Relaxed structures: AlF3

In AlF3, a fraction x of the Al atoms was replaced by Ga. Every composition used one cell of 12 atoms with 3 of these sites, and the atoms and the lattice relaxed.

AlF3 (Pm-3m), relaxed in AM05 (ABINIT):
{"group": "Pm-3m", "cell": {"a": 3.611}, "sites": [["Al", "1a", 0, 0, 0], ["F", "3d", 0, 0, 0.5]]}

Al2GaF9 (P-3m1), unstable to distortion according to a learned potential, relaxed in PBEsol (VASP):
{"group": "P-3m1", "cell": {"a": 5.18, "c": 6.357}, "sites": [["Al", "2d", "1/3", "2/3", 0.6607], ["F", "3f", 0, 0.5, 0.5], ["F", "6i", 0.1702, 0.3405, 0.8267], ["Ga", "1a", 0, 0, 0]]}

Al2GaF9 (P-3m1), unstable to distortion according to a learned potential, relaxed in AM05 (ABINIT):
{"group": "P-3m1", "cell": {"a": 5.184, "c": 6.361}, "sites": [["Al", "2d", "1/3", "2/3", 0.6608], ["F", "3f", 0, 0.5, 0.5], ["F", "6i", 0.1702, 0.3404, 0.8268], ["Ga", "1a", 0, 0, 0]]}

Al2GaF9 (P-3m1), unstable to distortion according to a learned potential, relaxed in LDA (CP2K):
{"group": "P-3m1", "cell": {"a": 5.126, "c": 6.291}, "sites": [["Al", "2d", "1/3", "2/3", 0.6603], ["F", "3f", 0, 0.5, 0.5], ["F", "6i", 0.1705, 0.3409, 0.8263], ["Ga", "1a", 0, 0, 0]]}

GaF3 (Pm-3m), relaxed in PBEsol (VASP):
{"group": "Pm-3m", "cell": {"a": 3.779}, "sites": [["F", "3d", 0, 0, 0.5], ["Ga", "1a", 0, 0, 0]]}

GaF3 (Pm-3m), relaxed in AM05 (ABINIT):
{"group": "Pm-3m", "cell": {"a": 3.782}, "sites": [["F", "3d", 0, 0, 0.5], ["Ga", "1a", 0, 0, 0]]}

GaF3 (Pm-3m), relaxed in LDA (CP2K):
{"group": "Pm-3m", "cell": {"a": 3.746}, "sites": [["F", "3d", 0, 0, 0.5], ["Ga", "1a", 0, 0, 0]]}
